Relaxed structures: IrO2

In IrO2, one Ir atom in 16 was replaced by Se or Pd. All runs used one cell of 48 atoms, in which the atoms and the lattice relaxed.

IrO2 (Pa-3), relaxed in HSEsol:
{"group": "Pa-3", "cell": {"a": 4.818}, "sites": [["Ir", "4b", 0, 0, 0.5], ["O", "8c", 0.1507, 0.1507, 0.1507]]}

Se substituting for Ir in IrO2 (Pa-3), 1 in 16, relaxed in r2SCAN:
{"group": "R-3", "cell": {"a": 13.838, "c": 8.459}, "sites": [["Ir", "9e", 0, 0.5, 0], ["Ir", "18f", 0.0002, 0.2505, 0.9989], ["Ir", "18f", 0.0832, 0.1672, 0.6661], ["O", "6c", 0, 0, 0.3431], ["O", "18f", 0.0001, 0.5003, 0.6523], ["O", "18f", 0.0167, 0.3839, 0.8825], ["O", "18f", 0.0185, 0.8814, 0.8823], ["O", "18f", 0.0326, 0.8152, 0.2175], ["O", "18f", 0.05, 0.1994, 0.4481], ["Se", "3a", 0, 0, 0]]}

Se substituting for Ir in IrO2 (Pa-3), 1 in 16, relaxed in PBEsol:
{"group": "R-3", "cell": {"a": 13.796, "c": 8.424}, "sites": [["Ir", "9e", 0, 0.5, 0], ["Ir", "18f", 0.0001, 0.2506, 0.9992], ["Ir", "18f", 0.0834, 0.1673, 0.666], ["O", "6c", 0, 0, 0.3421], ["O", "18f", 0.0002, 0.5002, 0.6523], ["O", "18f", 0.0162, 0.3835, 0.8824], ["O", "18f", 0.0184, 0.8806, 0.8818], ["O", "18f", 0.0327, 0.8155, 0.2174], ["O", "18f", 0.0498, 0.1995, 0.4482], ["Se", "3a", 0, 0, 0]]}

Se substituting for Ir in IrO2 (Pa-3), 1 in 16, relaxed in r2SCAN+SOC:
{"group": "R-3", "cell": {"a": 13.858, "c": 8.471}, "sites": [["Ir", "9e", 0, 0.5, 0], ["Ir", "18f", 0.0002, 0.2505, 0.9989], ["Ir", "18f", 0.0832, 0.1671, 0.6661], ["O", "6c", 0, 0, 0.3427], ["O", "18f", 0.0001, 0.5002, 0.6529], ["O", "18f", 0.0171, 0.3841, 0.8827], ["O", "18f", 0.0189, 0.8817, 0.8826], ["O", "18f", 0.0324, 0.8149, 0.2176], ["O", "18f", 0.0503, 0.1992, 0.4478], ["Se", "3a", 0, 0, 0]]}

Se substituting for Ir in IrO2 (Pa-3), 1 in 16, relaxed in HSE06:
{"group": "R-3", "cell": {"a": 13.724, "c": 8.429}, "sites": [["Ir", "9e", 0, 0.5, 0], ["Ir", "18f", 0, 0.7502, 0.0027], ["Ir", "18f", 0.0829, 0.1671, 0.6662], ["O", "6c", 0, 0, 0.3439], ["O", "18f", 0.0007, 0.5008, 0.6513], ["O", "18f", 0.0178, 0.385, 0.8808], ["O", "18f", 0.018, 0.8837, 0.8834], ["O", "18f", 0.0323, 0.8145, 0.2183], ["O", "18f", 0.0501, 0.1996, 0.4471], ["Se", "3a", 0, 0, 0]]}

Se substituting for Ir in IrO2 (Pa-3), 1 in 16, relaxed in HSEsol:
{"group": "R-3", "cell": {"a": 13.631, "c": 8.37}, "sites": [["Ir", "9e", 0, 0.5, 0], ["Ir", "18f", 0, 0.2498, 0.9974], ["Ir", "18f", 0.0829, 0.1671, 0.6661], ["O", "6c", 0, 0, 0.3442], ["O", "18f", 0.0006, 0.5008, 0.651], ["O", "18f", 0.0176, 0.3849, 0.8808], ["O", "18f", 0.0179, 0.8837, 0.8834], ["O", "18f", 0.0324, 0.8147, 0.2183], ["O", "18f", 0.05, 0.1997, 0.4473], ["Se", "3a", 0, 0, 0]]}

Pd substituting for Ir in IrO2 (Pa-3), 1 in 16, relaxed in r2SCAN:
{"group": "R-3", "cell": {"a": 13.826, "c": 8.437}, "sites": [["Ir", "9e", 0, 0.5, 0], ["Ir", "18f", 0.0002, 0.75, 0.9996], ["Ir", "18f", 0.0833, 0.1667, 0.6671], ["O", "6c", 0, 0, 0.3473], ["O", "18f", 0.0002, 0.5004, 0.3483], ["O", "18f", 0.0158, 0.3829, 0.8837], ["O", "18f", 0.0167, 0.8799, 0.8811], ["O", "18f", 0.0329, 0.8159, 0.2165], ["O", "18f", 0.0502, 0.1996, 0.4491], ["Pd", "3a", 0, 0, 0]]}

Pd substituting for Ir in IrO2 (Pa-3), 1 in 16, relaxed in PBEsol:
{"group": "R-3", "cell": {"a": 13.777, "c": 8.407}, "sites": [["Ir", "9e", 0, 0.5, 0], ["Ir", "18f", 0.0003, 0.75, 0.9992], ["Ir", "18f", 0.0834, 0.1668, 0.6672], ["O", "6c", 0, 0, 0.348], ["O", "18f", 0.0001, 0.5005, 0.3488], ["O", "18f", 0.015, 0.3824, 0.8836], ["O", "18f", 0.0158, 0.8791, 0.8803], ["O", "18f", 0.0332, 0.8165, 0.2161], ["O", "18f", 0.05, 0.1998, 0.4495], ["Pd", "3a", 0, 0, 0]]}

Pd substituting for Ir in IrO2 (Pa-3), 1 in 16, relaxed in r2SCAN+SOC:
{"group": "R-3", "cell": {"a": 13.846, "c": 8.45}, "sites": [["Ir", "9e", 0, 0.5, 0], ["Ir", "18f", 0.0002, 0.75, 0.9997], ["Ir", "18f", 0.0832, 0.1667, 0.6671], ["O", "6c", 0, 0, 0.3469], ["O", "18f", 0.0002, 0.5003, 0.3478], ["O", "18f", 0.0163, 0.3833, 0.8838], ["O", "18f", 0.0175, 0.8804, 0.8817], ["O", "18f", 0.0327, 0.8154, 0.2167], ["O", "18f", 0.0505, 0.1993, 0.4488], ["Pd", "3a", 0, 0, 0]]}

Pd substituting for Ir in IrO2 (Pa-3), 1 in 16, relaxed in HSE06:
{"group": "R-3", "cell": {"a": 13.723, "c": 8.397}, "sites": [["Ir", "9e", 0, 0.5, 0], ["Ir", "18f", 0, 0.75, 0.0014], ["Ir", "18f", 0.0826, 0.1666, 0.6671], ["O", "6c", 0, 0, 0.3475], ["O", "18f", 0.0002, 0.4998, 0.3488], ["O", "18f", 0.0162, 0.8815, 0.8829], ["O", "18f", 0.0171, 0.3842, 0.8817], ["O", "18f", 0.0328, 0.8154, 0.2172], ["O", "18f", 0.0495, 0.1993, 0.4482], ["Pd", "3a", 0, 0, 0]]}

Pd substituting for Ir in IrO2 (Pa-3), 1 in 16, relaxed in HSEsol:
{"group": "R-3", "cell": {"a": 13.63, "c": 8.34}, "sites": [["Ir", "9e", 0, 0.5, 0], ["Ir", "18f", 0, 0.2499, 0.9985], ["Ir", "18f", 0.0826, 0.1666, 0.6671], ["O", "6c", 0, 0, 0.348], ["O", "18f", 0.0001, 0.4998, 0.349], ["O", "18f", 0.016, 0.8817, 0.8829], ["O", "18f", 0.0171, 0.3842, 0.8817], ["O", "18f", 0.0328, 0.8154, 0.2173], ["O", "18f", 0.0494, 0.1994, 0.4483], ["Pd", "3a", 0, 0, 0]]}
